Relaxed structures: Sc2InGaSe6

In Sc2InGaSe6, every Sc atom was replaced by Al or Lu. Each began in the structure of Sc2InGaSe6, and the atoms and the lattice relaxed within its symmetry.

Lu2InGaSe6 (P-6m2), held on the lattice of Sc2InGaSe6, relaxed in PBEsol (VASP):
{"group": "P-6m2", "cell": {"a": 4.276, "c": 15.923}, "sites": [["Ga", "1a", 0, 0, 0], ["In", "1d", "1/3", "2/3", 0.5], ["Lu", "2i", "2/3", "1/3", 0.2421], ["Se", "1e", "2/3", "1/3", 0], ["Se", "1f", "2/3", "1/3", 0.5], ["Se", "2g", 0, 0, 0.1592], ["Se", "2h", "1/3", "2/3", 0.3277]]}
